Relaxed structures: NbCl2Br2

Hydrostatic pressure was applied to NbCl2Br2. The atoms and the lattice relaxed at each pressure.

NbCl2Br2 (Cm), at 1.5 GPa, relaxed in PBE+D3(BJ) (GPAW):
{"group": "Cm", "cell": {"a": 11.68, "b": 6.899, "c": 8.26, "beta": 132.07}, "sites": [["Br", "2a", 0.2086, 0.5, 0.1688], ["Br", "2a", 0.2646, 0.5, 0.808], ["Br", "4b", 0.0353, 0.2468, 0.3236], ["Cl", "2a", 0.2154, 0, 0.1707], ["Cl", "2a", 0.3136, 0, 0.8441], ["Cl", "4b", 0.464, 0.2566, 0.6852], ["Nb", "4b", 0.4996, 0.2812, 0.9954]]}

NbCl2Br2 (Cm), at 3 GPa, relaxed in PBE+D3(BJ) (GPAW):
{"group": "Cm", "cell": {"a": 11.441, "b": 6.842, "c": 8.143, "beta": 132.32}, "sites": [["Br", "2a", 0.2134, 0.5, 0.1726], ["Br", "2a", 0.26, 0.5, 0.8064], ["Br", "4b", 0.0378, 0.2468, 0.3288], ["Cl", "2a", 0.2206, 0, 0.1734], ["Cl", "2a", 0.3083, 0, 0.8412], ["Cl", "4b", 0.4615, 0.2561, 0.6792], ["Nb", "4b", 0.4996, 0.281, 0.9952]]}

NbCl2Br2 (Cm), at 6 GPa, relaxed in PBE+D3(BJ) (GPAW):
{"group": "Cm", "cell": {"a": 11.133, "b": 6.746, "c": 7.985, "beta": 132.62}, "sites": [["Br", "2a", 0.2196, 0.5, 0.1776], ["Br", "2a", 0.2542, 0.5, 0.8049], ["Br", "4b", 0.0411, 0.2469, 0.3355], ["Cl", "2a", 0.2273, 0, 0.1768], ["Cl", "2a", 0.3012, 0, 0.8372], ["Cl", "4b", 0.458, 0.2553, 0.6714], ["Nb", "4b", 0.4997, 0.2806, 0.9948]]}
